Computed properties of BaRh2Zn (R3m)

The starting structure is a calculated one from the Alexandria database (agm003189778).

Structure relaxed by r2SCAN in our DFT code. Also run on that structure: the hybrid HSE06 (our DFT code) and the hybrid HISS+SOC (our DFT code). Relaxed separately: PBEsol (our DFT code).

Computing times, on virtual CPUs of a shared AMD EPYC server
Method | k-points | One run
r2SCAN (our DFT code) | 10×10×10 | 69 s on 1 CPU
r2SCAN (VASP) | 10×10×10 | not given
PBEsol (our DFT code) | 10×10×10 | 43 s on 1 CPU
MS-B86bl (VASP) | 10×10×10 | not given
r2SCAN+SOC (our DFT code) | 10×10×10 | 2.2 min on 1 CPU
HSE06 (our DFT code) | 10×10×10 | 99 s on 8 CPUs
HISS+SOC (our DFT code) | 10×10×10 | 3.4 min on 16 CPUs
One run is the wall time to compute the 4-atom cell from scratch, at fixed geometry with those k-points, plus any analysis of its bands, orbitals and charges, which differs between methods.

The Fermi velocity is from interpolated bands, which at times puts it 10 to 20% too low. HSE06 tends to make a metal's bands too wide and its moments too large, so a GGA is often nearer to measurement. HISS+SOC tends to make a metal's bands too wide and its moments too large, so a GGA is often nearer to measurement. HISS is a doubly range-separated hybrid on PBE, with exact exchange only at middle range. The density of states is a broadened average over interpolated bands, and can be 20% or more from the value at the Fermi level itself.

The crystal is trigonal (R3m). Its primitive cell in JSON:
{"lattice_angstrom": [[2.2017, 3.8134, 0.0], [-2.2017, 3.8134, 0.0], [0.0, -2.5423, 5.5345]], "species": ["Zn", "Rh", "Rh", "Ba"], "fractional": [[0.1836, 0.1836, 0.5507], [0.8157, 0.8157, 0.4471], [0.4944, 0.4944, 0.4832], [0.9983, 0.9983, 0.9948]]}

At 0 K, PBEsol finds no imaginary vibration at the zone centre.

Property | Method and value
Formation energy (eV/atom) | r2SCAN gives −0.321, PBEsol gives −0.222
Volume per atom (Å³) | r2SCAN gives 23.23, PBEsol gives 22.56
Bulk modulus (GPa) | PBEsol gives 76
Density of states at E_F (states/eV per atom) | r2SCAN gives 0.95, HSE06 gives 0.38, PBEsol gives 1.00, HISS+SOC gives 0.31
Shear modulus (GPa) | PBEsol gives 26
Highest phonon at Γ (cm⁻¹) | PBEsol gives 219
Mean Fermi velocity (10⁵ m/s) | r2SCAN gives 2.0, HSE06 gives 5.0, PBEsol gives 2.0, HISS+SOC gives 6.7

It has no band gap in r2SCAN, and the states at the Fermi level are mainly Rh d. It has none in HSE06 or HISS+SOC either.